Relaxed structures: Y4AgZn

Films of Y4AgZn were cut with (110) or (101) faces. Each has the bulk's composition, and bare surfaces. The in-plane lattice was held at the bulk's, and all atoms relaxed.

The (110) surface of Y4AgZn (P4/mmm), 12.5 Å film, relaxed in r2SCAN:
30
Lattice="12.6654 0 0 0 5.0581 0 0 0 22.9666" pbc="T T F"
Y 1.815 0 6.537
Zn 6.333 0 6.511
Y 10.85 0 6.537
Y 4.59 2.529 6.545
Y 8.076 2.529 6.545
Ag 0 2.529 6.572
Ag 0 0 8.935
Y 4.52 0 8.922
Y 8.145 0 8.922
Y 1.899 2.529 8.92
Y 10.766 2.529 8.92
Zn 6.333 2.529 8.994
Y 1.815 0 11.483
Zn 6.333 0 11.483
Y 10.851 0 11.483
Ag 0 2.529 11.483
Y 4.601 2.529 11.483
Y 8.065 2.529 11.483
Ag 0 0 14.031
Y 4.52 0 14.045
Y 8.145 0 14.045
Y 1.899 2.529 14.046
Zn 6.333 2.529 13.972
Y 10.766 2.529 14.046
Y 1.815 0 16.429
Y 10.85 0 16.429
Ag 0 2.529 16.395
Y 4.59 2.529 16.421
Y 8.076 2.529 16.421
Zn 6.333 0 16.456

The (110) surface of Y4AgZn (P4/mmm), 12.5 Å film, relaxed in PBEsol:
30
Lattice="12.3407 0 0 0 4.9833 0 0 0 22.9666" pbc="T T F"
Y 1.775 0 6.593
Zn 6.17 0 6.582
Y 10.565 0 6.593
Ag 0 2.492 6.636
Y 4.458 2.492 6.605
Y 7.883 2.492 6.605
Ag 0 0 8.973
Y 4.368 0 8.957
Y 7.973 0 8.957
Y 1.892 2.492 8.966
Zn 6.17 2.492 9.019
Y 10.448 2.492 8.966
Y 1.813 0 11.483
Zn 6.17 0 11.483
Y 10.527 0 11.483
Ag 0 2.492 11.483
Y 4.446 2.492 11.483
Y 7.895 2.492 11.483
Zn 6.17 2.492 13.948
Ag 0 0 13.994
Y 4.368 0 14.009
Y 7.973 0 14.009
Y 1.892 2.492 14
Y 10.448 2.492 14
Ag 0 2.492 16.331
Y 1.775 0 16.374
Zn 6.17 0 16.385
Y 10.565 0 16.374
Y 4.458 2.492 16.362
Y 7.883 2.492 16.362

The (101) surface of Y4AgZn (P4/mmm), 10.2 Å film, relaxed in r2SCAN:
18
Lattice="13.1607 0 0 0 3.5766 0 0 0 22.2162" pbc="T T F"
Y 7.534 0 6.586
Y 1.489 1.788 6.671
Zn 5.331 1.788 7.589
Ag 12.377 0 7.764
Y 9.929 1.788 8.788
Y 3.34 0 9.005
Y 6.761 0 9.773
Y 0.297 1.788 9.932
Ag 11.176 0 11.108
Zn 4.596 1.788 11.108
Y 8.895 1.788 12.285
Y 2.431 0 12.443
Y 5.852 0 13.211
Y 12.424 1.788 13.428
Ag 9.976 0 14.452
Zn 3.861 1.788 14.627
Y 7.703 1.788 15.545
Y 1.658 0 15.63

The (101) surface of Y4AgZn (P4/mmm), 10.2 Å film, relaxed in PBEsol:
18
Lattice="12.8339 0 0 0 3.5237 0 0 0 22.2162" pbc="T T F"
Y 7.297 0 6.65
Y 1.608 1.762 6.749
Zn 5.063 1.762 7.559
Ag 12.155 0 7.814
Y 9.693 1.762 8.811
Y 3.217 0 9.072
Y 6.643 0 9.788
Y 0.349 1.762 9.987
Ag 10.899 0 11.108
Zn 4.482 1.762 11.108
Y 8.615 1.762 12.229
Y 2.321 0 12.429
Y 5.747 0 13.144
Y 12.105 1.762 13.405
Ag 9.643 0 14.402
Zn 3.901 1.762 14.658
Y 7.356 1.762 15.467
Y 1.667 0 15.567
